Computed properties of Ru5Co3Al8 (Pmmm)

The starting structure is that of RuAl (Pm-3m), with 3/8 of the Ru replaced by Co in one ordered arrangement.

Method
We optimised the atoms and lattice with plane-wave PBEsol in VASP, keeping the symmetry. For comparison we relaxed it with the machine-learned potential PET-OMat-S and SCAN (VASP).

Computing times, on virtual CPUs of a shared server
Method | k-points | One run
PBEsol (VASP) | 10×5×3 | 3.6 min on 2 CPUs
SCAN (VASP) | 10×5×3 | 5.1 min on 16 CPUs
PET-OMat-S | n/a | under 1 s on 1 CPU
One run is the wall time to compute the 16-atom cell from scratch, at fixed geometry with those k-points, plus any analysis of its bands, orbitals and charges, which differs between methods.

The density of states is a broadened average over interpolated bands, and can be 20% or more from the value at the Fermi level itself. The properties listed below are for a state with no moment on Co. The k-mesh alone can make changes of about 3% in the density of states, so its trend here is hardly resolved.

Properties
Formation energy (eV/atom): PBEsol gives −0.626, PET-OMat-S gives −0.614
Volume per atom (Å³): PBEsol gives 12.53, PET-OMat-S gives 12.90, SCAN gives 12.41
Bulk modulus (GPa): PET-OMat-S gives 184
Density of states within 0.4 eV of E_F (states/eV per atom): PBEsol gives 0.61, SCAN gives 0.50

It has no band gap in PBEsol, and the states at the Fermi level are mainly Ru d and Co d.

Stability
At 0 K, PET-OMat-S finds no imaginary vibration in a supercell of 32 atoms.

Structure
{"space_group": "Pmmm (No. 47)", "abc_angstrom": [2.93, 5.853, 11.686], "angles": [90, 90, 90], "sites": [["Al", "4u", 0, 0.2497, 0.3803], ["Al", "4u", 0, 0.2443, 0.1234], ["Co", "1h", 0.5, 0.5, 0.5], ["Co", "1d", 0.5, 0, 0.5], ["Co", "1b", 0.5, 0, 0], ["Ru", "2t", 0.5, 0.5, 0.2534], ["Ru", "2s", 0.5, 0, 0.2531], ["Ru", "1f", 0.5, 0.5, 0]]}